Crystal record: Y4MnO7 (C2/m)

The starting structure is that of La4PdO7 (C2/m), with Pd replaced by Mn, and La replaced by Y.

Method
VASP relaxed the atoms and the lattice in PBE+U, with PBE PAW potentials (O, Mn_pv, Y_sv), a 520 eV cutoff, Gaussian smearing of 0.05 eV, U = 3.9 eV on Mn d and 4×4×3 k-points along the computed cell's own vectors. r2SCAN was run once at that geometry, with no U, from the same starting spins. The spins are collinear and spin–orbit coupling is left out, so no moment has an orbital part. An atom's moment is the part within a sphere round it, so the atoms' moments needn't add up to the cell's. In a test, such moments on V to Ni lay typically 0.2 to 0.4 μB from measured ordered moments. In a test, a search of spin orders like the one below ended with antiparallel spins for three in four known antiferromagnets, and with parallel ones for seven in eight ferromagnets.

Computing times, on virtual CPUs of a shared Intel Xeon server
Method | k-points | Work | Runs | Total CPU time
PBE+U (VASP) | 4×4×3 | 1 cell of 24 atoms, relaxed | 9 | 5.8 h
r2SCAN (VASP) | 4×4×3 | 1 cell of 24 atoms, fixed geometry | 1 | 97 min
A total includes any relaxation, mostly from another method's geometry, and further runs for band edges, spin states, other properties or references, whose cells and meshes can differ.

A machine-learned potential finds that the relaxed structure, once disturbed, distorts and gains about 38 meV per atom or more. The PBE+U formation energy is against the pure elements, each relaxed by the same method but with no U on Mn. It includes the fitted corrections of Wang et al. (2021) that the Materials Project uses: −0.687 eV for each O and −1.668 eV for each Mn. In a test on known compounds, such values lay typically 0.05 eV per atom from measured enthalpies, and over 0.18 in one case of ten. It doesn't show whether the crystal is stable against other compounds.

Results
Property | Method and value
Net spin moment of the 24-atom cell | PBE+U gives 0.00 μB, r2SCAN gives 0.00 μB
Formation energy | PBE+U gives −3.523 eV/atom
Volume | PBE+U gives 13.66 Å³ per atom

In PBE+U the state given has antiparallel spins that cancel, and a gap at the computed k-points. Its spins started with sizes of 5 μB on Mn. The cell was doubled to hold this order. The crystal was first relaxed from a start with parallel spins, and two other patterns of signs were then tried at that geometry. The lower lay 16 meV per atom of Mn below the first state, so it was relaxed in its turn and is the one given. The first had parallel spins, with a net moment of 10.00 μB for this cell. An order that wasn't tried may lie lower. The relaxation kept the symmetry of the atoms and their starting spins. Any distortions of under 0.02 Å were then averaged out.

Structure
The crystal is monoclinic (C2/m). Its 24-atom cell in POSCAR format:
Y4MnO7
1.0
-6.3256 1.9725 0.2237
-0.0246 1.9725 -6.5674
0 -7.89 0
O Mn Y
14 2 8
Direct
0.1443 0.4406 0.3962
0.8557 0.5594 0.1038
0.3067 0.8816 0.0471
0.6933 0.1184 0.4529
0.4171 0.308 0.1813
0 0 0.25
0.5829 0.692 0.3187
0.1443 0.4406 0.8962
0.8557 0.5594 0.6038
0.3067 0.8816 0.5471
0.6933 0.1184 0.9529
0.4171 0.308 0.6813
0 0 0.75
0.5829 0.692 0.8187
0 0 0
0 0 0.5
0.7743 0.4043 0.2946
0.2257 0.5957 0.2054
0.3444 0.1611 0.3764
0.6556 0.8389 0.1236
0.7743 0.4043 0.7946
0.2257 0.5957 0.7054
0.3444 0.1611 0.8764
0.6556 0.8389 0.6236

Spin moments in μB, in the same order of atoms:
PBE+U: 0.00 0.00 0.03 −0.03 0.01 0.00 −0.01 0.00 0.00 −0.03 0.03 −0.01 0.00 0.01 4.47 −4.47 0.00 0.00 −0.01 0.01 0.00 0.00 0.01 −0.01
r2SCAN: 0.00 0.00 0.05 −0.05 0.01 0.00 −0.01 0.00 0.00 −0.05 0.05 −0.01 0.00 0.01 4.34 −4.34 0.00 0.00 −0.01 0.01 0.00 0.00 0.01 −0.01